Cs4SSe (R-3m)

Cs4SSe was built from K4SSe (R-3m) by replacing K by Cs.

The geometry is from PBEsol (Quantum ESPRESSO, 45 Ry cutoff) under symmetry constraints. Single-point runs followed with the hybrid HSE06 (VASP). Values from the machine-learned potential PET-OMAD-S+D3(BJ) follow a separate relaxation.

Computing times, on virtual CPUs of a shared Intel Xeon server
Method | k-points | One run
PBEsol (Quantum ESPRESSO) | 6×6×6 | 2.9 min on 4 CPUs
r2SCAN (VASP) | 6×6×6 | not given
ωB97X (VASP) | 3×3×3 | not given
HSE06 (VASP) | 3×3×3 | not given
PET-OMAD-S+D3(BJ) | n/a | under 1 s on 1 CPU
One run is the wall time to compute the 6-atom cell from scratch, at fixed geometry with those k-points, plus any analysis of its bands, orbitals and charges, which differs between methods.

The formation energy's elemental references include the S8 molecule.

The crystal is trigonal (R-3m). Its primitive cell in JSON:
{"lattice_angstrom": [[-5.7536, 0.0, 0.0], [2.8768, -4.9828, 0.0], [2.8768, 1.6609, 9.4041]], "species": ["S", "Cs", "Cs", "Cs", "Cs", "Se"], "fractional": [[0.0, 0.5, 0.5], [0.2545, 0.1273, 0.3818], [0.7455, 0.8727, 0.6182], [0.755, 0.3775, 0.1325], [0.245, 0.6225, 0.8675], [0.0, 0.0, 0.0]]}

Property | Method and value
Band gap (eV) | PBEsol gives 1.94, HSE06 gives 2.86
Formation energy (eV/atom) | PBEsol gives −1.091, PET-OMAD-S+D3(BJ) gives −1.176
Volume per atom (Å³) | PBEsol gives 44.93, PET-OMAD-S+D3(BJ) gives 42.37
Bulk modulus (GPa) | PBEsol gives 15, PET-OMAD-S+D3(BJ) gives 16
Harmonic-mean electron mass (m_e) | PBEsol gives 0.331
Shear modulus (GPa) | PBEsol gives 6, PET-OMAD-S+D3(BJ) gives 3

In PBEsol the gap is indirect; the valence edge is mainly Se p and S p; the conduction edge is mainly Cs s. ωB97X typically makes a semiconductor's gap 4.2 eV too wide. The hybrid ωB97X in the program VASP disagrees on the band gap, giving 6.56 eV.

At 0 K, PBEsol finds no imaginary vibration at the zone centre.